Relaxed structures: Ga4Al4P7As

One point defect at a time was put into Ga4Al4P7As: Ga vacancy (site 1 of 4); Ga vacancy (site 3 of 4); Al-on-Ga antisite (site 3 of 4). The perfect cell has 48 atoms. Its lattice was held, and the atoms relaxed.

A neutral Ga vacancy (site 1 of 4) in Ga4Al4P7As (R3m), 48-atom cell, relaxed in r2SCAN:
47
Lattice="5.8248 3.3629 0 5.8248 -3.3629 0 1.9416 -1.121 -25.3679" pbc="T T T"
P 3.967 -2.194 -24.726
P 7.683 -2.194 -24.726
P 5.825 1.025 -24.726
Ga 3.898 -2.235 -22.404
Ga 7.754 -2.235 -22.404
Ga 5.826 1.104 -22.404
As 5.826 -3.361 -21.455
As 3.887 -0.002 -21.454
As 7.765 -0.002 -21.455
Al 3.881 0.001 -18.986
Al 7.77 0.001 -18.986
Al 11.65 -0.004 -18.986
P 1.942 -1.121 -18.198
P 5.826 -1.122 -18.203
P 9.709 -1.121 -18.198
Ga 1.942 -1.121 -15.82
Ga 5.825 -1.121 -15.824
Ga 9.708 -1.121 -15.82
P 3.884 -2.242 -15.029
P 7.767 -2.242 -15.029
P 5.825 1.12 -15.029
Al 3.883 -2.241 -12.649
Al 7.766 -2.242 -12.649
Al 5.824 1.121 -12.649
P 5.825 -3.363 -11.859
P 3.883 0 -11.856
P 7.766 0 -11.859
Al 5.824 -3.363 -9.473
Al 3.882 0 -9.468
Al 7.766 0 -9.473
P 5.826 -1.122 -8.681
P 9.707 -1.118 -8.68
P 7.764 2.241 -8.68
Al 5.825 -1.121 -6.289
Al 9.707 -1.12 -6.289
Al 7.765 2.242 -6.289
P 3.883 -2.234 -5.514
P 7.772 -2.245 -5.514
P 5.817 1.117 -5.514
Ga 7.797 -2.26 -3.117
Ga 3.882 -2.205 -3.116
Ga 5.792 1.103 -3.116
P 5.824 -3.362 -2.401
P 7.765 0 -2.401
P 3.882 0.001 -2.267
Ga 5.825 -3.363 -0.041
Ga 7.766 0 -0.041

A neutral Ga vacancy (site 1 of 4) in Ga4Al4P7As (R3m), 48-atom cell, relaxed in PBEsol:
47
Lattice="5.8145 3.357 0 5.8145 -3.357 0 1.9382 -1.119 -25.3185" pbc="T T T"
P 4.013 -2.16 -24.726
P 7.617 -2.16 -24.725
P 5.815 0.962 -24.726
Ga 3.894 -2.228 -22.402
Ga 7.736 -2.229 -22.402
Ga 5.815 1.099 -22.402
As 5.815 -3.358 -21.442
As 3.877 0 -21.441
As 7.754 0 -21.442
Al 3.872 0.002 -18.968
Al 7.757 0.002 -18.969
Al 11.629 -0.005 -18.969
P 1.938 -1.119 -18.172
P 5.815 -1.119 -18.182
P 9.691 -1.119 -18.172
Ga 1.938 -1.119 -15.796
Ga 5.815 -1.119 -15.803
Ga 9.691 -1.119 -15.796
P 3.877 -2.237 -15.007
P 7.752 -2.238 -15.007
P 5.814 1.118 -15.007
Al 3.876 -2.236 -12.625
Al 7.752 -2.238 -12.625
Al 5.813 1.118 -12.625
P 5.814 -3.357 -11.832
P 3.876 0 -11.826
P 7.753 0 -11.832
Al 5.814 -3.357 -9.446
Al 3.876 0 -9.436
Al 7.752 0 -9.446
P 5.817 -1.121 -8.648
P 9.69 -1.115 -8.647
P 7.749 2.236 -8.647
Al 5.818 -1.121 -6.256
Al 9.691 -1.115 -6.256
Al 7.749 2.236 -6.256
P 3.876 -2.225 -5.473
P 7.764 -2.245 -5.473
P 5.803 1.112 -5.473
Ga 7.803 -2.267 -3.081
Ga 3.876 -2.179 -3.08
Ga 5.763 1.09 -3.08
P 5.814 -3.357 -2.389
P 7.752 0 -2.389
P 3.876 0 -2.137
Ga 5.815 -3.357 -0.034
Ga 7.753 0 -0.034

A neutral Ga vacancy (site 3 of 4) in Ga4Al4P7As (R3m), 48-atom cell, spin-polarized, relaxed in r2SCAN:
47
Lattice="5.8248 3.3629 0 5.8248 -3.3629 0 1.9416 -1.121 -25.3679" pbc="T T T"
P 7.767 -2.242 -24.632
P 5.825 1.122 -24.632
P 9.707 1.121 -24.632
Ga 3.885 -2.241 -22.278
Ga 7.764 -2.241 -22.278
Ga 5.825 1.119 -22.278
As 5.825 -3.361 -21.368
As 3.885 -0.001 -21.368
As 7.764 -0.001 -21.368
Al 3.871 0.007 -18.88
Al 7.778 0.007 -18.88
Al 11.649 -0.014 -18.88
P 5.824 -1.121 -18.218
P 1.941 -1.121 -18.14
P 9.708 -1.121 -18.14
Ga 1.942 -1.121 -15.75
Ga 9.708 -1.121 -15.75
P 3.971 -2.191 -15.069
P 7.679 -2.191 -15.069
P 5.825 1.02 -15.069
Al 3.898 -2.234 -12.708
Al 7.752 -2.234 -12.707
Al 5.825 1.104 -12.708
P 3.878 0.003 -11.894
P 7.772 0.003 -11.894
P 11.65 -0.006 -11.894
Al 3.881 0.001 -9.526
Al 7.769 0.001 -9.527
Al 11.65 -0.003 -9.527
P 1.942 -1.121 -8.723
P 5.825 -1.121 -8.728
P 9.708 -1.121 -8.723
Al 1.942 -1.121 -6.356
Al 5.825 -1.121 -6.359
Al 9.708 -1.121 -6.356
P 3.884 -2.242 -5.564
P 7.766 -2.242 -5.564
P 5.825 1.12 -5.564
Ga 3.883 -2.242 -3.201
Ga 7.766 -2.242 -3.201
Ga 5.825 1.121 -3.201
P 5.825 -3.363 -2.412
P 3.883 0 -2.411
P 7.766 0 -2.412
Ga 5.825 -3.363 -0.053
Ga 3.883 0 -0.052
Ga 7.766 0 -0.053

A neutral Ga vacancy (site 3 of 4) in Ga4Al4P7As (R3m), 48-atom cell, spin-polarized, relaxed in PBEsol (doubtful):
47
Lattice="5.8145 3.357 0 5.8145 -3.357 0 1.9382 -1.119 -25.3185" pbc="T T T"
P 7.755 -2.24 -24.566
P 5.815 1.122 -24.566
P 9.688 1.117 -24.566
Ga 7.753 -2.238 -22.206
Ga 5.814 1.12 -22.206
Ga 9.69 1.119 -22.206
As 5.815 -3.347 -21.288
As 3.885 -0.005 -21.288
As 7.744 -0.005 -21.288
Al 5.814 -3.294 -18.787
Al 3.93 -0.031 -18.787
Al 7.698 -0.031 -18.787
P 1.938 -1.119 -18.124
P 9.691 -1.119 -18.124
P 5.814 -1.119 -17.883
Ga 1.938 -1.119 -15.745
Ga 9.691 -1.119 -15.745
P 4.007 -2.162 -15.103
P 7.622 -2.163 -15.104
P 5.814 0.968 -15.103
Al 3.896 -2.226 -12.734
Al 7.733 -2.226 -12.735
Al 5.815 1.096 -12.734
P 3.867 0.005 -11.913
P 7.762 0.005 -11.914
P 11.629 -0.011 -11.914
Al 3.872 0.002 -9.541
Al 7.757 0.002 -9.541
Al 11.629 -0.005 -9.541
P 1.938 -1.119 -8.729
P 5.815 -1.119 -8.74
P 9.691 -1.119 -8.729
Al 1.938 -1.119 -6.356
Al 5.815 -1.119 -6.363
Al 9.691 -1.119 -6.356
P 3.877 -2.237 -5.559
P 7.752 -2.238 -5.559
P 5.814 1.118 -5.559
Ga 3.877 -2.237 -3.192
Ga 7.752 -2.238 -3.192
Ga 5.814 1.118 -3.192
P 5.814 -3.357 -2.403
P 3.876 0 -2.398
P 7.753 0 -2.403
Ga 5.814 -3.357 -0.039
Ga 3.876 0 -0.032
Ga 7.753 0 -0.039

A neutral Al-on-Ga antisite (site 3 of 4) in Ga4Al4P7As (R3m), 48-atom cell, relaxed in r2SCAN:
48
Lattice="5.8248 3.3629 0 5.8248 -3.3629 0 1.9416 -1.121 -25.3679" pbc="T T T"
P 3.883 -2.242 -24.645
P 7.766 -2.242 -24.645
P 5.825 1.121 -24.645
Ga 3.884 -2.242 -22.29
Ga 7.766 -2.242 -22.29
Ga 5.825 1.12 -22.29
As 3.882 0.001 -21.408
As 7.767 0.001 -21.408
As 11.65 -0.001 -21.408
Al 3.882 0 -18.956
Al 7.767 0 -18.956
Al 11.65 -0.001 -18.956
P 1.942 -1.121 -18.179
P 5.825 -1.121 -18.182
P 9.708 -1.121 -18.179
Ga 1.942 -1.121 -15.808
Al 5.825 -1.121 -15.812
Ga 9.708 -1.121 -15.808
P 3.883 -2.242 -15.024
P 7.767 -2.242 -15.024
P 5.825 1.122 -15.024
Al 7.768 -2.243 -12.655
Al 5.825 1.123 -12.655
Al 9.706 1.12 -12.655
P 5.825 -3.362 -11.871
P 3.884 0 -11.871
P 7.766 0 -11.871
Al 5.825 -3.363 -9.498
Al 3.883 0 -9.498
Al 7.766 0 -9.498
P 1.942 -1.121 -8.712
P 5.825 -1.121 -8.712
P 9.708 -1.121 -8.712
Al 1.942 -1.121 -6.338
Al 5.825 -1.121 -6.338
Al 9.708 -1.121 -6.338
P 3.883 -2.242 -5.559
P 7.766 -2.242 -5.559
P 5.825 1.121 -5.559
Ga 3.883 -2.242 -3.191
Ga 7.766 -2.242 -3.191
Ga 5.825 1.121 -3.191
P 5.825 -3.363 -2.413
P 3.883 0 -2.414
P 7.766 0 -2.413
Ga 5.825 -3.363 -0.051
Ga 3.883 0 -0.052
Ga 7.766 0 -0.051

A neutral Al-on-Ga antisite (site 3 of 4) in Ga4Al4P7As (R3m), 48-atom cell, relaxed in PBEsol:
48
Lattice="5.8145 3.357 0 5.8145 -3.357 0 1.9382 -1.119 -25.3185" pbc="T T T"
P 3.877 -2.238 -24.601
P 7.752 -2.238 -24.601
P 5.815 1.119 -24.601
Ga 3.877 -2.238 -22.252
Ga 7.752 -2.238 -22.252
Ga 5.815 1.118 -22.252
As 3.875 0.001 -21.369
As 7.754 0.001 -21.369
As 11.629 -0.001 -21.369
Al 3.875 0.001 -18.918
Al 7.754 0.001 -18.918
Al 11.629 -0.002 -18.918
P 1.938 -1.119 -18.139
P 5.814 -1.119 -18.145
P 9.691 -1.119 -18.139
Ga 1.938 -1.119 -15.775
Al 5.814 -1.119 -15.779
Ga 9.691 -1.119 -15.775
P 7.756 -2.24 -14.996
P 5.814 1.122 -14.996
P 9.688 1.117 -14.996
Al 7.754 -2.239 -12.63
Al 5.814 1.121 -12.63
Al 9.689 1.118 -12.63
P 5.814 -3.356 -11.848
P 3.877 0 -11.848
P 7.752 0 -11.848
Al 5.814 -3.357 -9.478
Al 3.876 0 -9.478
Al 7.752 0 -9.478
P 1.938 -1.119 -8.694
P 5.814 -1.119 -8.693
P 9.691 -1.119 -8.694
Al 1.938 -1.119 -6.324
Al 5.815 -1.119 -6.323
Al 9.691 -1.119 -6.324
P 3.876 -2.238 -5.545
P 7.753 -2.238 -5.545
P 5.815 1.119 -5.545
Ga 3.876 -2.238 -3.183
Ga 7.753 -2.238 -3.183
Ga 5.815 1.119 -3.183
P 5.815 -3.357 -2.409
P 3.876 0 -2.41
P 7.753 0 -2.409
Ga 5.815 -3.357 -0.053
Ga 3.876 0 -0.054
Ga 7.753 0 -0.053
